Relaxed structures: SrPbZrTiO6

Films of SrPbZrTiO6 with (100) faces were cut to different thicknesses. Each has the bulk's composition, and bare surfaces. The in-plane lattice was held at the bulk's, and all atoms relaxed.

The (100) surface of SrPbZrTiO6 (I-4), 5.7 Å film, relaxed in PBE:
20
Lattice="8.1775 0 0 0 5.7032 0 0 0 18.3235" pbc="T T F"
O 8.084 4.127 6.848
O 4.223 1.544 7.08
Pb 2.008 5.627 7.247
Sr 6.14 5.632 7.213
O 4.133 4.587 8.077
O 8.131 0.959 8.156
Ti 4.046 2.708 8.371
Zr 0.009 2.979 8.373
O 2.107 2.849 8.527
O 6.094 2.903 8.759
O 2.005 5.652 9.565
O 6.196 0.002 9.797
Ti 8.135 0.143 9.952
Zr 4.098 5.575 9.95
O 4.042 1.893 10.167
O 0.044 3.968 10.247
Sr 2.051 2.923 11.11
Pb 6.097 2.927 11.076
O 0.135 1.308 11.244
O 3.995 4.428 11.476

The (100) surface of SrPbZrTiO6 (I-4), 8.6 Å film, relaxed in PBE:
30
Lattice="8.1775 0 0 0 5.7032 0 0 0 21.1751" pbc="T T F"
O 8.104 4.658 6.696
O 4.121 1.325 6.768
Pb 2.066 5.69 7.601
Sr 6.117 0.059 7.713
O 6.084 2.865 7.826
O 2.11 2.969 7.785
Zr 0.004 3.071 7.791
Ti 4.082 2.677 7.898
O 4.094 4.638 8.751
O 0.033 1.101 8.913
O 4.033 1.79 9.512
O 0.017 4.034 9.53
Ti 0.033 0 10.588
O 1.988 0 10.588
Zr 4.085 0 10.588
O 6.19 0 10.588
Sr 1.99 2.852 10.588
Pb 6.201 2.852 10.588
O 0.017 1.669 11.645
O 4.033 3.913 11.664
O 0.033 4.602 12.263
O 4.094 1.065 12.424
O 6.084 2.839 13.349
Ti 4.082 3.026 13.277
Zr 0.004 2.632 13.384
O 2.11 2.734 13.39
Sr 6.117 5.644 13.462
Pb 2.066 0.013 13.575
O 4.121 4.378 14.407
O 8.104 1.045 14.479

The (100) surface of SrPbZrTiO6 (I-4), 11.4 Å film, relaxed in PBE:
40
Lattice="8.1775 0 0 0 5.7032 0 0 0 24.0267" pbc="T T F"
O 4.12 1.333 6.736
O 8.109 4.722 6.712
Pb 2.094 0.048 7.539
Sr 6.108 0.107 7.681
O 2.102 2.948 7.765
O 6.089 2.875 7.811
Zr 0.004 3.141 7.819
Ti 4.083 2.679 7.891
O 4.082 4.644 8.704
O 0.037 1.132 8.919
O 4.03 1.788 9.486
O 0.033 4.064 9.557
O 6.188 0.027 10.548
Ti 0.013 0.134 10.519
Zr 4.083 5.625 10.536
O 1.986 0.017 10.612
Sr 2.021 2.859 10.664
Pb 6.161 2.885 10.677
O 0.013 1.632 11.732
O 4.062 4.004 11.767
O 4.101 1.22 12.295
O 8.151 4.551 12.259
O 6.075 2.834 13.414
Pb 2.072 5.67 13.35
Sr 6.11 5.695 13.363
Ti 4.102 2.718 13.507
O 2.1 2.825 13.479
Zr 8.172 2.93 13.491
O 8.119 1.063 14.541
O 4.122 4.491 14.47
O 4.125 1.719 15.107
O 8.171 3.911 15.323
Ti 8.171 0.173 16.135
Zr 4.093 5.414 16.207
O 2 5.68 16.216
Sr 2.019 2.744 16.346
O 6.191 5.607 16.262
Pb 6.183 2.804 16.487
O 0.032 1.519 17.29
O 4.021 3.833 17.315
